Relaxed structures: Ga4AlN5

Films of Ga4AlN5 with (100) faces were cut to different thicknesses. Each has the bulk's composition, and bare surfaces. Indices refer to the conventional cell of the ordered crystal (I-4). On the cubic axes of the simpler crystal in which Al and Ga aren't told apart, (100) is of the type {310}. The in-plane lattice was held at the bulk's, and all atoms relaxed.

The (100) surface of Ga4AlN5 (I-4), 3.5 Å film, relaxed in PBEsol (VASP):
10
Lattice="4.4726 0 0 0 7.0708 0 0 0 15.8433" pbc="T T F"
Ga 0.253 0 6.658
N 3.085 3.536 7.026
N 3.198 0 7.922
N 0.72 1.629 7.921
Ga 2.589 1.82 7.921
Al 0.28 3.535 7.922
Ga 2.589 5.25 7.922
N 0.72 5.442 7.922
N 3.085 3.535 8.818
Ga 0.253 0 9.186

The (100) surface of Ga4AlN5 (I-4), 7.1 Å film, relaxed in PBEsol (VASP):
20
Lattice="4.4726 0 0 0 7.0708 0 0 0 19.3788" pbc="T T F"
N 3.705 4.654 6.416
Ga 0.031 0.564 6.812
N 0.99 2.048 7.23
Ga 2.353 5.454 7.297
Al 4.448 3.557 7.727
N 3.183 7.067 8
N 1.07 4.896 8.606
Ga 2.131 1.476 8.67
N 3.338 2.885 9.228
Ga 4.468 6.34 9.367
Ga 2.231 4.266 10.011
N 1.102 0.65 10.151
Ga 4.368 2.06 10.709
N 3.307 5.71 10.773
N 0.946 3.539 11.379
Al 2.212 7.049 11.652
N 3.227 1.487 12.149
Ga 0.116 5.152 12.082
Ga 2.268 2.972 12.567
N 1.469 5.952 12.963

The (100) surface of Ga4AlN5 (I-4), 10.6 Å film, relaxed in PBEsol (VASP):
30
Lattice="4.4726 0 0 0 7.0708 0 0 0 22.9143" pbc="T T F"
N 3.709 4.669 6.424
Ga 0.066 0.533 6.822
N 0.997 2.053 7.199
Ga 2.361 5.456 7.328
Al 4.464 3.565 7.721
N 3.207 7.066 8.014
Ga 2.164 1.498 8.616
N 1.079 4.889 8.632
N 3.361 2.893 9.23
Ga 4.46 6.318 9.404
N 1.11 0.688 10.077
Ga 2.225 4.233 10.056
Ga 4.432 2.134 10.685
N 3.3 5.669 10.81
Al 2.205 0 11.457
N 1.078 3.535 11.457
N 3.3 1.402 12.104
Ga 4.432 4.936 12.229
N 1.11 6.383 12.838
Ga 2.225 2.838 12.859
Ga 4.46 0.753 13.511
N 3.361 4.178 13.684
N 1.079 2.182 14.282
Ga 2.164 5.573 14.298
N 3.207 0.005 14.901
Al 4.464 3.506 15.194
Ga 2.361 1.615 15.586
N 0.997 5.018 15.715
Ga 0.066 6.537 16.092
N 3.709 2.401 16.49

The (100) surface of Ga4AlN5 (I-4), 14.1 Å film, relaxed in PBEsol (VASP):
40
Lattice="4.4726 0 0 0 7.0708 0 0 0 26.4497" pbc="T T F"
N 3.714 4.659 6.428
Ga 0.067 0.55 6.817
N 1.007 2.058 7.201
Ga 2.369 5.453 7.326
Al 4.472 3.566 7.728
N 3.21 0 8.002
Ga 2.17 1.5 8.62
N 1.089 4.888 8.636
N 3.373 2.888 9.239
Ga 4.468 6.325 9.387
N 1.112 0.69 10.077
Ga 2.237 4.229 10.058
Ga 4.433 2.129 10.704
N 3.308 5.682 10.792
Al 2.213 0.009 11.454
N 1.094 3.525 11.462
N 3.303 1.397 12.13
Ga 4.459 4.951 12.181
N 1.126 6.387 12.84
Ga 2.211 2.816 12.89
Ga 4.447 0.719 13.56
N 3.363 4.219 13.61
N 1.066 2.139 14.32
Ga 2.223 5.655 14.268
N 3.33 0.01 14.988
Al 4.449 3.526 14.996
Ga 2.196 1.407 15.745
N 1.072 4.924 15.658
N 3.349 2.846 16.372
Ga 0.001 6.377 16.391
Ga 2.231 4.282 17.063
N 1.136 0.647 17.211
Ga 4.406 2.035 17.83
N 3.326 5.718 17.814
N 0.973 3.535 18.448
Al 2.236 7.04 18.722
Ga 0.133 5.153 19.123
N 3.244 1.478 19.248
Ga 2.303 2.985 19.633
N 1.477 5.947 20.021
